Tetragonal BaMgAg2Si from first principles

This crystal was built from BaMgAg2Al (I-4m2) by replacing Al by Si.

Method
We optimised the atoms and lattice with plane-wave r2SCAN in our DFT code, keeping the symmetry. For comparison we relaxed it with the hybrid HSE06 (our DFT code).

Computing times, on virtual CPUs of a shared AMD EPYC server
Method | k-points | One run
r2SCAN (our DFT code) | 9×9×9 | 1.7 min on 1 CPU
SCAN (GPAW) | 9×9×9 | not given
HISS (our DFT code) | 7×7×7 | 94 s on 4 CPUs
HSE06 (our DFT code) | 7×7×7 | 94 s on 4 CPUs
One run is the wall time to compute the 5-atom cell from scratch, at fixed geometry with those k-points, plus any analysis of its bands, orbitals and charges, which differs between methods.

The plasma energy is the unscreened one, from the bands' slopes on the Fermi surface, which was sampled on a fine grid of its own, and not on the k-mesh. It is not the plasmon's energy, which is shifted by transitions between bands. Among metals that have been measured, Drude fits to optical data mostly come within 10% of such values for simple and noble metals. They are up to about 40% lower for transition metals and their compounds, and lower still for strongly correlated ones. The mean over directions is a root mean square. The product ρλ of resistivity and mean free path follows from the Fermi surface alone, which was sampled on a fine grid of its own, and not on the k-mesh. It assumes one mean free path λ for all electrons, and gives neither ρ nor λ by itself. The smaller it is, the less resistivity a thin film's or wire's surfaces add. As a guide to real films it is rough: among metals that have been measured, fits to resistivity against thickness match it for some, and are larger for most, at times tenfold. The mean over directions is a harmonic one, and can be far from the value in any one direction: here the values in the basal plane and along c differ by a factor of up to 1.6. HSE06 tends to make a metal's bands too wide and its moments too large, so a GGA is often nearer to measurement.

Structure
The crystal is tetragonal (I-4m2). Its primitive cell in POSCAR format:
BaMgAg2Si
1.0
-4.5446 0 0
0 4.5446 0
2.2723 -2.2723 -5.7618
Mg Si Ag Ba
1 1 2 1
Direct
0.25 0.75 0.5
0.75 0.25 0.5
0.6267 0.6267 0.2533
0.3733 0.3733 0.7467
0 0 0

Properties
Method | Formation energy (eV/atom) | Volume per atom (Å³) | Drude plasma energy (mean over directions), in eV | Resistivity times mean free path, ρλ (mean over directions), in 10⁻¹⁶ Ω m²
r2SCAN | −0.177 | 23.80 | 3.56 | 24.8
HSE06 | −0.154 | 24.08 | n/a | n/a

It has no band gap in r2SCAN. It has none in HISS or HSE06 either.

Stability
At 0 K, r2SCAN finds no imaginary vibration at the zone centre.